Computed properties of Cd3Zn2Al (Cmmm)

This crystal was built from Au3Zn2Al (Cmmm) by replacing Au by Cd.

How was it computed?
The geometry is from r2SCAN (500 eV cutoff) under symmetry constraints. Values from the hybrid HSE06, PBEsol and r2SCAN+D3(BJ)-ATM+SOC follow a separate relaxation.

Computing times, on virtual CPUs of a shared AMD EPYC server
Method | k-points | One run
r2SCAN | 9×9×12 | 88 s on 1 CPU
PBEsol | 9×9×12 | 60 s on 1 CPU
r2SCAN+D3(BJ)-ATM+SOC | 9×9×12 | 1.9 min on 2 CPUs
HSE06 | 7×7×10 | 41 s on 8 CPUs
HSE03 | 7×7×10 | 37 s on 8 CPUs
One run is the wall time to compute the 6-atom cell from scratch, at fixed geometry with those k-points, plus any analysis of its bands, orbitals and charges, which differs between methods.

The cell's proportions changed by 38% as it relaxed. A machine-learned potential finds that this structure, once disturbed, distorts and gains at least 16 meV per atom. HSE06 tends to make a metal's bands too wide and its moments too large, so a GGA is often nearer to measurement. The density of states is a broadened average over interpolated bands, and can be 20% or more from the value at the Fermi level itself.

Where are the atoms?
{"space_group": "Cmmm (No. 65)", "abc_angstrom": [5.427, 15.591, 2.735], "angles": [90, 90, 90], "sites": [["Al", "2c", 0, 0.5, 0.5], ["Zn", "4j", 0, 0.1643, 0.5], ["Cd", "2a", 0, 0, 0], ["Cd", "4i", 0, 0.328, 0]]}

What does the calculation predict?
Formation energy (eV/atom): r2SCAN gives 0.147, HSE06 gives 0.109, PBEsol gives 0.124, r2SCAN+D3(BJ)-ATM+SOC gives 0.155
Volume per atom (Å³): r2SCAN gives 19.28, HSE06 gives 19.75, PBEsol gives 18.70, r2SCAN+D3(BJ)-ATM+SOC gives 18.88
Density of states at E_F (states/eV per atom): r2SCAN gives 0.27, HSE06 gives 0.25, PBEsol gives 0.29, r2SCAN+D3(BJ)-ATM+SOC gives 0.27
Highest phonon at Γ (cm⁻¹): r2SCAN gives 163, HSE06 gives 187, PBEsol gives 192

It has no band gap in r2SCAN. It has none in HSE06 or HSE03 either.

What is known of its stability?
At 0 K, PBEsol finds a vibration that is very soft or unstable. In r2SCAN it is unstable against its elements.